Relaxed structures: B2CTe

A second layer was laid on a sheet of B2CTe, in different stackings. The atoms and the in-plane lattice relaxed, and the threefold axis kept the layers from sliding.

A sheet of B2CTe, relaxed in rev-vdW-DF2 (VASP):
4
Lattice="3.0705 0 0 -1.5352 2.6591 0 0 0 16.0913" pbc="T T F"
B 1.535 0.886 6.518
C 0 0 6.639
B 0 0 8.218
Te 0 1.773 9.586

A sheet of B2CTe, two layers, parallel, B over B, relaxed in rev-vdW-DF2 (VASP):
8
Lattice="3.0765 0 0 -1.5382 2.6643 0 0 0 22.1358" pbc="T T F"
B 1.538 0.888 6.505
C 0 0 6.631
B 0 0 8.219
Te 0 1.776 9.571
B 1.538 0.888 12.551
C 0 0 12.687
B 0 0 14.261
Te 0 1.776 15.626

A sheet of B2CTe, two layers, parallel, B over Te, relaxed in rev-vdW-DF2 (VASP):
8
Lattice="3.074 0 0 -1.537 2.6621 0 0 0 22.8358" pbc="T T F"
B 1.537 0.887 6.846
C 0 0 6.968
B 0 0 8.549
Te 0 1.775 9.915
B 0 1.775 12.902
C 1.537 0.887 13.052
B 1.537 0.887 14.626
Te 0 0 15.992

A sheet of B2CTe, two layers, turned 180°, B over B, relaxed in rev-vdW-DF2 (VASP):
8
Lattice="3.072 0 0 -1.536 2.6604 0 0 0 22.8358" pbc="T T F"
B 1.536 0.887 6.748
C 0 0 6.873
B 0 0 8.458
Te 0 1.774 9.829
B 1.536 0.887 13.002
C 0 1.774 13.144
B 0 1.774 14.715
Te 0 0 16.081

A sheet of B2CTe, two layers, turned 180°, B over Te, relaxed in rev-vdW-DF2 (VASP):
8
Lattice="3.0729 0 0 -1.5364 2.6612 0 0 0 22.8358" pbc="T T F"
B 1.536 0.887 6.79
C 0 0 6.913
B 0 0 8.496
Te 0 1.774 9.857
B 0 1.774 12.973
C 0 0 13.097
B 0 0 14.678
Te 1.536 0.887 16.046
